Computed properties of Mo2Re2S5Te2Se (Pm)

This crystal was derived from Mo2Re2S5Te3 (Pm; itself made from MoS2 by substitution) by replacing 33.3% of the Te by Se in an ordered pattern.

How was it computed?
r2SCAN+D3(BJ): meta-GGA DFT (our DFT code), gave the structure
HSE06+D3(BJ): hybrid DFT (our DFT code), relaxed for itself
rVV10: plane-wave DFT (our DFT code), relaxed for itself

Computing times, on virtual CPUs of a shared AMD EPYC server
Method | k-points | One run
r2SCAN+D3(BJ) (our DFT code) | 6×10×3 | 2.6 min on 1 CPU
r2SCAN+D3(BJ) (VASP) | 6×10×3 | not given
rVV10 (our DFT code) | 6×10×3 | 2.1 min on 1 CPU
r2SCAN+rVV10+SOC (our DFT code) | 6×10×3 | 1.8 min on 4 CPUs
HSE06+D3(BJ) (our DFT code) | 6×10×3 | 1.8 min on 8 CPUs
One run is the wall time to compute the 12-atom cell from scratch, at fixed geometry with those k-points, plus any analysis of its bands, orbitals and charges, which differs between methods.

The formation energy's elemental references include the S8 molecule. HSE06+D3(BJ) (our DFT code): In tests on layered crystals, this functional made a layer's own lattice about 1% too small, and put the layers about 3% too close. HSE06+D3(BJ) tends to make a metal's bands too wide and its moments too large, so a GGA is often nearer to measurement. The density of states is a broadened average over interpolated bands, and can be 20% or more from the value at the Fermi level itself.

Where are the atoms?
data_Mo2Re2S5Te2Se
_symmetry_space_group_name_H-M 'Pm'
_symmetry_Int_Tables_number 6
_cell_length_a 5.692
_cell_length_b 3.216
_cell_length_c 12.987
_cell_angle_alpha 90
_cell_angle_beta 90.99
_cell_angle_gamma 90
loop_
_atom_site_label
_atom_site_fract_x
_atom_site_fract_y
_atom_site_fract_z
S1 0.8108 0 0.6349
S2 0.6804 0.5 0.1305
S3 0.8159 0 0.8817
S4 0.1902 0 0.358
S5 0.3188 0.5 0.8635
Mo1 0.6738 0.5 0.7574
Mo2 0.8284 0 0.252
Se1 0.6946 0.5 0.3896
Te1 0.3107 0.5 0.6131
Te2 0.1783 0 0.1076
Re1 0.1168 0 0.7586
Re2 0.3813 0.5 0.253

What does the calculation predict?
Property | r2SCAN+D3(BJ) | HSE06+D3(BJ) | rVV10
Formation energy (eV/atom) | −0.558 | −0.576 | −0.464
Volume per atom (Å³) | 19.81 | 18.23 | 20.62
Density of states within 0.4 eV of E_F (states/eV per atom) | 0.38 | 0.28 | 0.43

It has no band gap in r2SCAN+D3(BJ), and the states at the Fermi level are mainly Re d and Mo d. It has none in HSE06+D3(BJ) either.

What is known of its stability?
Its r2SCAN+D3(BJ) energy of mixing from Mo2Re2S5Te3 and Mo2Re2S5Se3 in the Pm structure is −7 meV/atom.